Relaxed structures: MnBiSbTe4

In a sheet of MnBiSbTe4, every Mn atom was replaced by Fe, Zn or Cd. Each began in the structure of MnBiSbTe4, and the atoms and the in-plane lattice relaxed within its symmetry.

A sheet of FeBiSbTe4, spin-polarized, relaxed in PBEsol (GPAW):
7
Lattice="4.1478 0 0 -2.0739 3.5921 0 0 0 23.6784" pbc="T T F"
Te 0 0 6.553
Sb 0 2.395 8.263
Te 2.074 1.197 10.31
Fe 0 0 11.74
Te 0 2.395 13.143
Bi 2.074 1.197 15.334
Te 0 0 17.135

A sheet of ZnBiSbTe4, relaxed in PBEsol (GPAW):
7
Lattice="4.2242 0 0 -2.1121 3.6582 0 0 0 23.6265" pbc="T T F"
Te 0 0 6.542
Sb 0 2.439 8.212
Te 2.112 1.219 10.206
Zn 0 0 11.711
Te 0 2.439 13.196
Bi 2.112 1.219 15.334
Te 0 0 17.096

A sheet of CdBiSbTe4, relaxed in PBEsol (GPAW):
7
Lattice="4.305 0 0 -2.1525 3.7283 0 0 0 23.899" pbc="T T F"
Te 0 0 6.612
Sb 0 2.486 8.242
Te 2.153 1.243 10.19
Cd 0 0 11.846
Te 0 2.486 13.492
Bi 2.153 1.243 15.57
Te 0 0 17.289

A sheet of CdBiSbTe4, held on the lattice of MnBiSbTe4, relaxed in PBEsol (GPAW):
7
Lattice="4.216 0 0 -2.108 3.6512 0 0 0 23.6937" pbc="T T F"
Te 0 0 6.381
Sb 0 2.434 8.06
Te 2.108 1.217 10.047
Cd 0 0 11.743
Te 0 2.434 13.428
Bi 2.108 1.217 15.547
Te 0 0 17.315
